Relaxed structures: ZnS

Films of ZnS with (11-20) faces were cut to different thicknesses. Each has the bulk's composition, and bare surfaces. The in-plane lattice was held at the bulk's, and all atoms relaxed.

The (11-20) surface of ZnS (P63mc), 3.8 Å film, relaxed in PBEsol (GPAW):
8
Lattice="6.206 0 0 0 6.5487 0 0 0 14.8916" pbc="T T F"
S 3.977 1.075 6.357
S 0.874 5.474 6.357
Zn 6.075 0.791 7.115
Zn 2.972 5.757 7.115
Zn 2.972 2.483 7.777
Zn 6.075 4.066 7.777
S 0.874 2.2 8.535
S 3.977 4.349 8.535

The (11-20) surface of ZnS (P63mc), 5.7 Å film, relaxed in PBEsol (GPAW):
12
Lattice="6.206 0 0 0 6.5487 0 0 0 16.7832" pbc="T T F"
S 3.905 1.207 6.38
S 0.802 5.341 6.38
Zn 6.04 0.751 6.87
Zn 2.937 5.797 6.87
Zn 3.214 2.148 8.392
S 0.845 2.164 8.392
Zn 0.111 4.4 8.392
S 3.948 4.384 8.392
Zn 6.04 0.751 9.913
Zn 2.937 5.797 9.913
S 3.905 1.207 10.404
S 0.802 5.341 10.404

The (11-20) surface of ZnS (P63mc), 7.6 Å film, relaxed in PBEsol (GPAW):
16
Lattice="6.206 0 0 0 6.5487 0 0 0 18.6748" pbc="T T F"
S 3.896 1.173 6.358
S 0.793 5.376 6.358
Zn 6.01 0.747 6.953
Zn 2.907 5.801 6.953
Zn 3.168 2.173 8.286
Zn 0.065 4.376 8.286
S 0.824 2.171 8.421
S 3.927 4.378 8.421
S 3.927 1.104 10.254
S 0.824 5.445 10.254
Zn 0.065 1.102 10.389
Zn 3.168 5.447 10.389
Zn 2.907 2.527 11.721
Zn 6.01 4.022 11.721
S 0.793 2.101 12.317
S 3.896 4.447 12.317
